Relaxed structures: Zr2Pt3Se10

One point defect at a time was put into Zr2Pt3Se10: Zr vacancy; Pt vacancy (site 2 of 2); Se-on-Pt antisite (site 2 of 2). The perfect cell has 45 atoms. Its lattice was held, and the atoms relaxed.

Zr2Pt3Se10 (P-3m1), relaxed in r2SCAN+D3(BJ):
{"group": "P-3m1", "cell": {"a": 3.738, "c": 28.311}, "sites": [["Pt", "1a", 0, 0, 0], ["Pt", "2c", 0, 0, 0.4088], ["Se", "2d", "1/3", "2/3", 0.0456], ["Se", "2d", "1/3", "2/3", 0.2607], ["Se", "2d", "1/3", "2/3", 0.4541], ["Se", "2d", "1/3", "2/3", 0.6371], ["Se", "2d", "1/3", "2/3", 0.8518], ["Zr", "2c", 0, 0, 0.2044]]}

Zr2Pt3Se10 (P-3m1), relaxed in rVV10:
{"group": "P-3m1", "cell": {"a": 3.808, "c": 28.196}, "sites": [["Pt", "1a", 0, 0, 0], ["Pt", "2c", 0, 0, 0.4082], ["Se", "2d", "1/3", "2/3", 0.1472], ["Se", "2d", "1/3", "2/3", 0.361], ["Se", "2d", "1/3", "2/3", 0.5452], ["Se", "2d", "1/3", "2/3", 0.7385], ["Se", "2d", "1/3", "2/3", 0.9531], ["Zr", "2c", 0, 0, 0.2042]]}

A neutral Zr vacancy in Zr2Pt3Se10 (P-3m1), 45-atom cell, relaxed in r2SCAN+D3(BJ):
44
Lattice="0 6.475 0 -5.6075 -3.2375 0 0 0 28.3113" pbc="T T T"
Se -5.607 -1.084 0.894
Se -3.74 2.157 0.894
Se -1.867 5.395 0.894
Se -5.603 1.079 4.07
Se -1.865 1.079 4.07
Se -3.734 4.317 4.07
Zr -3.734 0 5.664
Zr -5.603 3.238 5.664
Zr -1.864 3.238 5.664
Se -5.603 -1.079 7.263
Se -3.734 2.158 7.263
Se -1.865 5.396 7.263
Se -5.602 1.08 10.457
Se -1.864 1.079 10.457
Se -3.733 4.317 10.457
Pt -3.733 0 11.763
Pt -5.602 3.238 11.763
Pt -1.864 3.238 11.763
Se -5.602 -1.079 13.052
Se -3.733 2.159 13.052
Se -1.864 5.396 13.053
Se -5.604 1.08 15.789
Se -1.865 1.078 15.789
Se -3.735 4.316 15.788
Pt -3.735 0 17.073
Pt -5.603 3.237 17.083
Pt -1.865 3.237 17.073
Se -5.604 -1.068 18.386
Se -3.724 2.152 18.386
Se -1.877 5.389 18.386
Se -1.861 1.072 20.923
Se -3.746 4.309 20.922
Se 0 4.324 20.923
Zr -3.739 -0.002 22.471
Zr -1.869 3.234 22.471
Se 0 2.145 24.012
Se -3.748 2.161 24.012
Se -1.86 5.398 24.012
Se -1.878 1.082 26.608
Se -3.728 4.32 26.608
Se 0 4.304 26.608
Pt -3.738 -0.002 27.907
Pt -1.868 3.235 27.907
Pt 0.001 6.473 27.896

A neutral Zr vacancy in Zr2Pt3Se10 (P-3m1), 45-atom cell, relaxed in rVV10:
44
Lattice="0 6.5962 0 -5.7125 -3.2981 0 0 0 28.1956" pbc="T T T"
Se -5.701 -1.097 1.02
Se -3.798 2.204 1.02
Se -1.891 5.502 1.021
Se -5.71 1.098 4.049
Se -1.902 1.098 4.049
Se -3.806 4.396 4.049
Zr -3.806 -0.002 5.662
Zr -5.711 3.297 5.661
Zr -1.902 3.297 5.662
Se -5.711 -1.101 7.279
Se -3.807 2.197 7.279
Se -1.902 5.495 7.279
Se -1.906 1.095 10.309
Se -3.811 4.394 10.309
Se -0.002 4.394 10.309
Pt -3.81 -0.004 11.648
Pt -1.906 3.294 11.648
Pt -0.002 6.592 11.648
Se -3.81 2.195 12.971
Se -0.002 2.195 12.971
Se -1.907 5.493 12.971
Se -1.906 1.096 15.618
Se -3.81 4.394 15.618
Se -0.002 4.394 15.618
Pt -3.81 -0.004 16.937
Pt -1.906 3.295 16.937
Pt -0.002 6.593 16.947
Se -3.798 2.188 18.289
Se -0.002 2.209 18.289
Se -1.918 5.486 18.29
Se -5.709 1.114 20.838
Se -1.888 1.092 20.838
Se -3.814 4.392 20.837
Zr -3.804 0.001 22.397
Zr -1.899 3.298 22.397
Se -5.707 -1.109 23.957
Se -3.812 2.205 23.957
Se -1.893 5.501 23.958
Se -5.701 1.091 26.551
Se -1.903 1.11 26.551
Se -3.785 4.408 26.55
Pt -3.796 0.004 27.888
Pt -5.701 3.302 27.875
Pt -1.892 3.302 27.888

A neutral Pt vacancy (site 2 of 2) in Zr2Pt3Se10 (P-3m1), 45-atom cell, relaxed in r2SCAN+D3(BJ):
{"group": "C2", "cell": {"a": 6.475, "b": 11.215, "c": 28.311, "beta": 90.0}, "sites": [["Pt", "2b", 0, 0.3411, 0.5], ["Pt", "2b", 0, 0.6566, 0.5], ["Pt", "4c", 0.0078, 0.999, 0.909], ["Pt", "4c", 0.0078, 0.6656, 0.909], ["Pt", "4c", 0.0078, 0.3323, 0.909], ["Se", "4c", 0.1052, 0.4989, 0.4456], ["Se", "4c", 0.1213, 0.1465, 0.4669], ["Se", "4c", 0.1213, 0.8513, 0.4669], ["Se", "4c", 0.1289, 0.1658, 0.2393], ["Se", "4c", 0.1289, 0.8319, 0.2393], ["Se", "4c", 0.1311, 0.4988, 0.2392], ["Se", "4c", 0.1593, 0.499, 0.0458], ["Se", "4c", 0.1594, 0.8323, 0.0458], ["Se", "4c", 0.1594, 0.1657, 0.0458], ["Se", "4c", 0.175, 0.1656, 0.8631], ["Se", "4c", 0.175, 0.8323, 0.8631], ["Se", "4c", 0.175, 0.499, 0.8631], ["Se", "4c", 0.204, 0.4988, 0.6491], ["Se", "4c", 0.2049, 0.8319, 0.648], ["Se", "4c", 0.2049, 0.1658, 0.648], ["Zr", "4c", 0.0383, 0.9988, 0.7042], ["Zr", "4c", 0.0391, 0.3326, 0.7048], ["Zr", "4c", 0.0391, 0.6651, 0.7048]]}

A neutral Pt vacancy (site 2 of 2) in Zr2Pt3Se10 (P-3m1), 45-atom cell, relaxed in rVV10:
{"group": "C2", "cell": {"a": 6.596, "b": 11.425, "c": 28.196, "beta": 90.0}, "sites": [["Pt", "2b", 0, 0.3402, 0.5], ["Pt", "2b", 0, 0.6562, 0.5], ["Pt", "4c", 0.0066, 0.9991, 0.9081], ["Pt", "4c", 0.0067, 0.3325, 0.9081], ["Pt", "4c", 0.0067, 0.6658, 0.9081], ["Se", "4c", 0.112, 0.4982, 0.4451], ["Se", "4c", 0.1212, 0.1457, 0.4656], ["Se", "4c", 0.1212, 0.8507, 0.4656], ["Se", "4c", 0.1354, 0.1659, 0.2388], ["Se", "4c", 0.1354, 0.8321, 0.2388], ["Se", "4c", 0.1378, 0.499, 0.2387], ["Se", "4c", 0.1603, 0.4991, 0.0453], ["Se", "4c", 0.1604, 0.1658, 0.0452], ["Se", "4c", 0.1604, 0.8324, 0.0452], ["Se", "4c", 0.1738, 0.8325, 0.861], ["Se", "4c", 0.1738, 0.1658, 0.861], ["Se", "4c", 0.1739, 0.4991, 0.861], ["Se", "4c", 0.1971, 0.499, 0.6477], ["Se", "4c", 0.1984, 0.832, 0.6466], ["Se", "4c", 0.1984, 0.166, 0.6466], ["Zr", "4c", 0.0321, 0.999, 0.7036], ["Zr", "4c", 0.0328, 0.6652, 0.7044], ["Zr", "4c", 0.0328, 0.3327, 0.7044]]}

A neutral Se-on-Pt antisite (site 2 of 2) in Zr2Pt3Se10 (P-3m1), 45-atom cell, relaxed in r2SCAN+D3(BJ):
{"group": "P-31m", "cell": {"a": 6.475, "c": 28.311}, "sites": [["Pt", "2c", "1/3", "2/3", 0], ["Pt", "2e", 0, 0, 0.4098], ["Pt", "4h", "1/3", "2/3", 0.4098], ["Se", "1a", 0, 0, 0], ["Se", "6k", 0, 0.3332, 0.2635], ["Se", "6k", 0, 0.3333, 0.636], ["Se", "6k", 0, 0.3334, 0.455], ["Se", "6k", 0, 0.3334, 0.8488], ["Se", "6k", 0, 0.3498, 0.0489], ["Zr", "2e", 0, 0, 0.2071], ["Zr", "4h", "1/3", "2/3", 0.2074]]}

A neutral Se-on-Pt antisite (site 2 of 2) in Zr2Pt3Se10 (P-3m1), 45-atom cell, relaxed in rVV10:
{"group": "P-31m", "cell": {"a": 6.596, "c": 28.196}, "sites": [["Pt", "2c", "1/3", "2/3", 0], ["Pt", "2e", 0, 0, 0.4092], ["Pt", "4h", "1/3", "2/3", 0.4092], ["Se", "1a", 0, 0, 0], ["Se", "6k", 0, 0.333, 0.2642], ["Se", "6k", 0, 0.3333, 0.6378], ["Se", "6k", 0, 0.3334, 0.4558], ["Se", "6k", 0, 0.3336, 0.8499], ["Se", "6k", 0, 0.35, 0.0502], ["Zr", "2e", 0, 0, 0.2067], ["Zr", "4h", "1/3", "2/3", 0.2072]]}
